Relaxed structures: HgZnSeTe

One point defect at a time was put into HgZnSeTe: Te-on-Zn antisite; Se-on-Hg antisite; Cu interstitial. The perfect cell has 28 atoms. Its lattice was held, and the atoms relaxed.

A neutral Te-on-Zn antisite in HgZnSeTe (R3m), 28-atom cell, relaxed in PBEsol (VASP):
28
Lattice="-2.1455 7.1138 6.1937 6.4366 7.1138 -1.2387 -4.2911 7.1138 -4.9549" pbc="T T T"
Zn -0.049 12.542 -4.714
Se 2.145 13.213 -3.707
Hg 0.098 8.508 -2.621
Hg -4.333 8.754 -2.489
Se -0.205 5.968 -2.392
Hg 4.175 8.678 -2.184
Te -2.08 9.884 -1.359
Zn -2.269 12.485 -1.402
Zn 2.249 12.491 -1.32
Te 1.995 9.869 -1.065
Se -0.043 13.306 -0.655
Hg 0.159 15.949 -0.341
Te 0.031 2.844 -0.062
Zn -0.182 5.508 -0.005
Se -4.205 13.107 0.043
Hg -4.192 15.684 0.348
Se 1.991 6.13 1.184
Hg -2.221 8.871 1.158
Te -1.989 17.028 1.202
Se -2.165 6.19 1.319
Te 2.068 16.898 1.386
Hg 1.563 8.719 1.54
Te 0.899 12.767 1.881
Te 4.097 9.984 2.182
Zn 4.432 12.557 2.525
Zn -4.365 12.447 2.582
Te -0.239 10.406 2.75
Se 2.574 13.226 4.077

A neutral Te-on-Zn antisite in HgZnSeTe (R3m), 28-atom cell, relaxed in LDA (CP2K):
28
Lattice="-2.1267 7.0643 6.1394 6.3802 7.0643 -1.2279 -4.2535 7.0643 -4.9115" pbc="T T T"
Zn -0.063 12.46 -4.674
Se 2.122 13.091 -3.669
Hg 0.076 8.448 -2.594
Se -0.213 5.924 -2.373
Hg -4.304 8.642 -2.448
Hg 4.156 8.641 -2.199
Zn -2.273 12.389 -1.402
Te -2.077 9.809 -1.34
Zn 2.227 12.402 -1.292
Te 1.976 9.797 -1.058
Se -0.062 13.206 -0.68
Hg 0.147 15.805 -0.336
Te 0.046 2.823 -0.034
Zn -0.177 5.466 -0.005
Se -4.178 13.006 0.042
Hg -4.147 15.561 0.321
Se 1.964 6.099 1.171
Hg -2.111 8.8 1.177
Te -1.968 16.914 1.189
Se -2.141 6.148 1.308
Te 2.069 16.777 1.34
Hg 1.557 8.673 1.531
Te 0.878 12.745 1.86
Te 4.063 9.922 2.164
Zn -4.331 12.355 2.547
Zn 4.38 12.48 2.501
Te -0.231 10.357 2.764
Se 2.555 13.154 4.052

A neutral Se-on-Hg antisite in HgZnSeTe (R3m), 28-atom cell, spin-polarized, relaxed in PBEsol (VASP):
28
Lattice="-2.1455 7.1138 6.1937 6.4366 7.1138 -1.2387 -4.2911 7.1138 -4.9549" pbc="T T T"
Zn -0.009 12.543 -4.962
Se 2.175 13.309 -3.843
Hg 4.166 8.914 -2.642
Hg 0.098 8.976 -2.557
Hg -4.62 8.826 -2.523
Se -0.103 6.271 -2.355
Te -0.022 17.108 -2.033
Te -2.274 9.891 -1.389
Zn 2.412 12.86 -1.362
Zn -2.476 12.533 -1.266
Te 2.182 10.166 -1.119
Se 0.736 14.342 -0.407
Te -0.041 2.894 -0.061
Se -4.439 13.334 0.008
Zn 0.06 5.565 0.083
Se -0.488 12.437 0.265
Hg -4.096 15.959 0.289
Te -1.699 17.054 1.037
Te 1.853 17.094 1.005
Hg -2.213 8.92 1.23
Se -1.999 6.236 1.307
Se 2.186 6.199 1.277
Hg 2.221 8.897 1.377
Zn -4.28 12.609 2.44
Zn 4.166 12.628 2.497
Te -0.062 9.911 2.656
Zn -0.182 12.559 2.77
Se 2.022 13.349 3.732

A neutral Se-on-Hg antisite in HgZnSeTe (R3m), 28-atom cell, spin-polarized, relaxed in LDA (CP2K):
28
Lattice="-2.1267 7.0643 6.1394 6.3802 7.0643 -1.2279 -4.2535 7.0643 -4.9115" pbc="T T T"
Zn -0.005 12.456 -4.917
Se 2.159 13.214 -3.815
Hg 1.793 15.812 -3.729
Hg 4.121 8.837 -2.601
Hg 0.095 8.877 -2.527
Se -0.099 6.219 -2.329
Te -0.033 17.01 -2.031
Te -2.261 9.829 -1.39
Zn 2.393 12.777 -1.355
Zn -2.447 12.455 -1.249
Te 2.15 10.107 -1.107
Se 0.74 14.256 -0.413
Te -0.044 2.883 -0.06
Se -4.404 13.237 0.007
Zn 0.065 5.529 0.089
Se -0.486 12.364 0.267
Hg -4.068 15.828 0.293
Te -1.687 16.937 1.037
Te 1.856 16.986 1.01
Hg -2.184 8.846 1.205
Se -1.979 6.196 1.29
Se 2.173 6.153 1.268
Hg 2.194 8.813 1.356
Zn -4.237 12.527 2.417
Zn 4.125 12.555 2.468
Te -0.059 9.844 2.641
Zn -0.177 12.473 2.739
Se 2.003 13.256 3.703

A neutral Cu interstitial in HgZnSeTe (R3m), 28-atom cell, relaxed in PBEsol (VASP):
29
Lattice="-2.1455 7.1138 6.1937 6.4366 7.1138 -1.2387 -4.2911 7.1138 -4.9549" pbc="T T T"
Zn 0.016 12.581 -5.014
Cu -2.145 9.697 -3.806
Se 2.153 13.198 -3.791
Hg 4.205 8.585 -2.677
Se 0.006 6.078 -2.561
Hg -4.363 8.72 -2.506
Hg 0.082 8.714 -2.535
Te -0.054 17.041 -2.534
Te 2.203 9.924 -1.316
Zn 2.143 12.548 -1.339
Zn -2.163 12.578 -1.314
Te -2.136 9.953 -1.229
Te -0.094 2.835 -0.128
Zn 0.015 5.46 -0.095
Se 0.005 13.108 -0.076
Se -4.292 13.2 -0.077
Hg 0.122 15.696 -0.13
Hg 2.134 8.656 1.142
Te -2.064 17.068 1.092
Te 2.131 17.098 1.141
Se -2.146 5.996 1.158
Se 2.149 6.035 1.16
Hg -2.201 8.584 1.28
Te -0.022 9.925 2.326
Zn -0.008 12.55 2.418
Zn -4.285 12.631 2.4
Zn 4.321 12.552 2.405
Se 2.153 13.111 3.634
Hg -0.012 8.723 4.775

A neutral Cu interstitial in HgZnSeTe (R3m), 28-atom cell, relaxed in LDA (CP2K):
29
Lattice="-2.1267 7.0643 6.1394 6.3802 7.0643 -1.2279 -4.2535 7.0643 -4.9115" pbc="T T T"
Zn 0.01 12.501 -4.974
Cu -2.128 9.576 -3.771
Se 2.13 13.103 -3.76
Hg 4.163 8.519 -2.648
Se 0.005 6.036 -2.541
Hg -4.316 8.648 -2.498
Hg 0.071 8.646 -2.511
Te -0.042 16.927 -2.513
Te 2.178 9.862 -1.302
Zn -2.146 12.5 -1.306
Zn 2.12 12.468 -1.328
Te -2.12 9.894 -1.205
Te -0.1 2.829 -0.138
Zn 0.011 5.435 -0.096
Se 0.003 13.019 -0.077
Se -4.257 13.104 -0.079
Hg 0.125 15.586 -0.123
Se -2.13 5.953 1.146
Se 2.128 5.991 1.148
Hg 2.122 8.587 1.136
Te -2.035 16.959 1.081
Te 2.123 16.987 1.136
Hg -2.168 8.52 1.269
Te -0.012 9.862 2.317
Zn -4.252 12.549 2.378
Zn -0.011 12.468 2.39
Zn 4.279 12.47 2.381
Se 2.132 13.018 3.599
Hg -0.008 8.649 4.748
